Relaxed structures: Mg2TaMoO6

One point defect at a time was put into Mg2TaMoO6: Mg vacancy (site 1 of 2); Mo vacancy; Mg-on-Ta antisite. The perfect cell has 40 atoms. Its lattice was held, and the atoms relaxed.

Mg2TaMoO6 (R3), spin-polarized, not the ground state, relaxed in PBEsol (VASP):
{"group": "R3", "cell": {"a": 5.202, "c": 14.034}, "sites": [["Mg", "3a", 0, 0, 0.2766], ["Mg", "3a", 0, 0, 0.7736], ["Mo", "3a", 0, 0, 0.9805], ["O", "9b", 0.033, 0.3435, 0.5513], ["O", "9b", 0.0412, 0.6781, 0.0546], ["Ta", "3a", 0, 0, 0.4819]]}

A neutral Mg vacancy (site 1 of 2) in Mg2TaMoO6 (R3), 40-atom cell, spin-polarized, not the ground state, relaxed in PBEsol (VASP):
{"group": "R3", "cell": {"a": 10.405, "c": 14.034}, "sites": [["Mg", "3a", 0, 0, 0.2697], ["Mg", "9b", 0.0013, 0.4983, 0.2767], ["Mg", "9b", 0.0056, 0.5028, 0.7724], ["Mo", "3a", 0, 0, 0.9811], ["Mo", "9b", 0.0008, 0.5001, 0.9793], ["O", "9b", 0.005, 0.8193, 0.216], ["O", "9b", 0.0051, 0.1522, 0.3864], ["O", "9b", 0.0054, 0.3187, 0.2179], ["O", "9b", 0.0098, 0.2043, 0.7207], ["O", "9b", 0.011, 0.6891, 0.7215], ["O", "9b", 0.0138, 0.8479, 0.8943], ["O", "9b", 0.1714, 0.1545, 0.5511], ["O", "9b", 0.174, 0.0229, 0.0543], ["Ta", "3a", 0, 0, 0.4803], ["Ta", "9b", 0.0137, 0.5081, 0.4815]]}

A neutral Mo vacancy in Mg2TaMoO6 (R3), 40-atom cell, spin-polarized, not the ground state, relaxed in PBEsol (VASP):
{"group": "R3", "cell": {"a": 10.405, "c": 14.034}, "sites": [["Mg", "3a", 0, 0, 0.281], ["Mg", "3a", 0, 0, 0.7936], ["Mg", "9b", 0.1665, 0.3337, 0.1036], ["Mg", "9b", 0.1816, 0.3646, 0.6076], ["Mo", "9b", 0.1662, 0.8251, 0.3189], ["O", "9b", 0.0032, 0.6512, 0.38], ["O", "9b", 0.0107, 0.8253, 0.219], ["O", "9b", 0.012, 0.3199, 0.2234], ["O", "9b", 0.0133, 0.1552, 0.3903], ["O", "9b", 0.017, 0.8453, 0.8685], ["O", "9b", 0.153, 0.4841, 0.3895], ["O", "9b", 0.1567, 0.4675, 0.7199], ["O", "9b", 0.1693, 0.1603, 0.5543], ["Ta", "3a", 0, 0, 0.4883], ["Ta", "9b", 0.167, 0.3452, 0.8175]]}

A neutral Mg-on-Ta antisite in Mg2TaMoO6 (R3), 40-atom cell, spin-polarized, not the ground state, relaxed in PBEsol (VASP):
{"group": "R3", "cell": {"a": 10.405, "c": 14.034}, "sites": [["Mg", "3a", 0, 0, 0.2864], ["Mg", "3a", 0, 0, 0.486], ["Mg", "3a", 0, 0, 0.7772], ["Mg", "9b", 0.0023, 0.5056, 0.273], ["Mg", "9b", 0.1735, 0.8261, 0.1047], ["Mo", "3a", 0, 0, 0.9814], ["Mo", "9b", 0.1677, 0.3391, 0.3147], ["O", "9b", 0.0031, 0.8214, 0.221], ["O", "9b", 0.0048, 0.3245, 0.2183], ["O", "9b", 0.0097, 0.6517, 0.3884], ["O", "9b", 0.0099, 0.1848, 0.7204], ["O", "9b", 0.0154, 0.8529, 0.8846], ["O", "9b", 0.0182, 0.1634, 0.3808], ["O", "9b", 0.17, 0.4857, 0.7226], ["O", "9b", 0.1715, 0.6933, 0.2183], ["Ta", "9b", 0.1696, 0.3396, 0.8166]]}
